Relaxed structures: SrZn2O3

In SrZn2O3, a fraction x of the Sr atoms was replaced by Ba. Every composition used one cell of 12 atoms with 2 of these sites, and the atoms and the lattice relaxed.

SrZn2O3 (Immm), relaxed in LDA (GPAW):
{"group": "Immm", "cell": {"a": 3.264, "b": 4.205, "c": 10.239}, "sites": [["O", "2c", 0, 0, 0.5], ["O", "4j", 0, 0.5, 0.3013], ["Sr", "2a", 0, 0, 0], ["Zn", "4i", 0, 0, 0.3122]]}

BaSrZn4O6 (C2/m), relaxed in r2SCAN (our DFT code):
{"group": "C2/m", "cell": {"a": 5.497, "b": 10.455, "c": 5.495, "beta": 102.7}, "sites": [["Ba", "2d", 0, 0.5, 0.5], ["O", "2b", 0, 0.5, 0], ["O", "2c", 0, 0, 0.5], ["O", "8j", 0.2399, 0.2064, 0.2479], ["Sr", "2a", 0, 0, 0], ["Zn", "4g", 0, 0.3118, 0], ["Zn", "4h", 0, 0.1888, 0.5]]}

BaSrZn4O6 (C2/m), relaxed in PBEsol (our DFT code):
{"group": "C2/m", "cell": {"a": 5.474, "b": 10.421, "c": 5.472, "beta": 103.04}, "sites": [["Ba", "2a", 0, 0, 0], ["O", "2b", 0, 0.5, 0], ["O", "2c", 0, 0, 0.5], ["O", "8j", 0.2406, 0.2951, 0.7479], ["Sr", "2d", 0, 0.5, 0.5], ["Zn", "4g", 0, 0.3114, 0], ["Zn", "4h", 0, 0.1879, 0.5]]}

BaSrZn4O6 (C2/m), relaxed in LDA (GPAW):
{"group": "C2/m", "cell": {"a": 5.419, "b": 10.259, "c": 5.417, "beta": 102.91}, "sites": [["Ba", "2d", 0, 0.5, 0.5], ["O", "2b", 0, 0.5, 0], ["O", "2c", 0, 0, 0.5], ["O", "8j", 0.2398, 0.2069, 0.2479], ["Sr", "2a", 0, 0, 0], ["Zn", "4g", 0, 0.3122, 0], ["Zn", "4h", 0, 0.1885, 0.5]]}
